Relaxed structures: Ga2InP3

Biaxial strain was applied to Ga2InP3 in the (0001) plane. Positive strain is tensile. Indices refer to the conventional cell of the ordered crystal (P3m1). On the cubic axes of the simpler crystal in which In and Ga aren't told apart, (0001) is of the type {111}. The atoms and the rest of the lattice relaxed, so that the only stress is the imposed one.

Ga2InP3 (P3m1), -0.75% biaxial strain in the (0001) plane, relaxed in r2SCAN (VASP):
{"group": "P3m1", "cell": {"a": 3.928, "c": 9.775}, "sites": [["Ga", "1a", 0, 0, 0.0078], ["Ga", "1c", "2/3", "1/3", 0.3269], ["In", "1b", "1/3", "2/3", 0.6692], ["P", "1a", 0, 0, 0.2494], ["P", "1b", "1/3", "2/3", 0.9297], ["P", "1c", "2/3", "1/3", 0.567]]}

Ga2InP3 (P3m1), -0.75% biaxial strain in the (0001) plane, relaxed in PBEsol (Quantum ESPRESSO):
{"group": "P3m1", "cell": {"a": 3.915, "c": 9.752}, "sites": [["Ga", "1a", 0, 0, 0.0076], ["Ga", "1c", "2/3", "1/3", 0.3268], ["In", "1b", "1/3", "2/3", 0.6696], ["P", "1a", 0, 0, 0.2493], ["P", "1b", "1/3", "2/3", 0.9297], ["P", "1c", "2/3", "1/3", 0.567]]}

Ga2InP3 (P3m1), -1.5% biaxial strain in the (0001) plane, relaxed in r2SCAN (VASP):
{"group": "P3m1", "cell": {"a": 3.898, "c": 9.81}, "sites": [["Ga", "1a", 0, 0, 0.0083], ["Ga", "1c", "2/3", "1/3", 0.3273], ["In", "1b", "1/3", "2/3", 0.67], ["P", "1a", 0, 0, 0.2488], ["P", "1b", "1/3", "2/3", 0.9293], ["P", "1c", "2/3", "1/3", 0.5663]]}

Ga2InP3 (P3m1), -1.5% biaxial strain in the (0001) plane, relaxed in PBEsol (Quantum ESPRESSO):
{"group": "P3m1", "cell": {"a": 3.886, "c": 9.791}, "sites": [["Ga", "1a", 0, 0, 0.0082], ["Ga", "1c", "2/3", "1/3", 0.3271], ["In", "1b", "1/3", "2/3", 0.6705], ["P", "1a", 0, 0, 0.2488], ["P", "1b", "1/3", "2/3", 0.9293], ["P", "1c", "2/3", "1/3", 0.5662]]}

Ga2InP3 (P3m1), -2.25% biaxial strain in the (0001) plane, relaxed in r2SCAN (VASP):
{"group": "P3m1", "cell": {"a": 3.868, "c": 9.845}, "sites": [["Ga", "1a", 0, 0, 0.0088], ["Ga", "1c", "2/3", "1/3", 0.3276], ["In", "1b", "1/3", "2/3", 0.6709], ["P", "1a", 0, 0, 0.2483], ["P", "1b", "1/3", "2/3", 0.929], ["P", "1c", "2/3", "1/3", 0.5655]]}

Ga2InP3 (P3m1), -2.25% biaxial strain in the (0001) plane, relaxed in PBEsol (Quantum ESPRESSO):
{"group": "P3m1", "cell": {"a": 3.856, "c": 9.83}, "sites": [["Ga", "1a", 0, 0, 0.0087], ["Ga", "1c", "2/3", "1/3", 0.3275], ["In", "1b", "1/3", "2/3", 0.6713], ["P", "1a", 0, 0, 0.2482], ["P", "1b", "1/3", "2/3", 0.9288], ["P", "1c", "2/3", "1/3", 0.5654]]}

Ga2InP3 (P3m1), -2.25% biaxial strain in the (0001) plane, other dimensions held, relaxed in r2SCAN (VASP):
{"group": "P3m1", "cell": {"a": 3.868, "c": 9.742}, "sites": [["Ga", "1a", 0, 0, 0.0083], ["Ga", "1c", "2/3", "1/3", 0.3271], ["In", "1b", "1/3", "2/3", 0.6705], ["P", "1a", 0, 0, 0.2488], ["P", "1b", "1/3", "2/3", 0.9295], ["P", "1c", "2/3", "1/3", 0.5659]]}

Ga2InP3 (P3m1), -2.25% biaxial strain in the (0001) plane, other dimensions held, relaxed in PBEsol (Quantum ESPRESSO):
{"group": "P3m1", "cell": {"a": 3.856, "c": 9.708}, "sites": [["Ga", "1a", 0, 0, 0.0081], ["Ga", "1c", "2/3", "1/3", 0.3268], ["In", "1b", "1/3", "2/3", 0.6709], ["P", "1a", 0, 0, 0.2488], ["P", "1b", "1/3", "2/3", 0.9295], ["P", "1c", "2/3", "1/3", 0.5659]]}
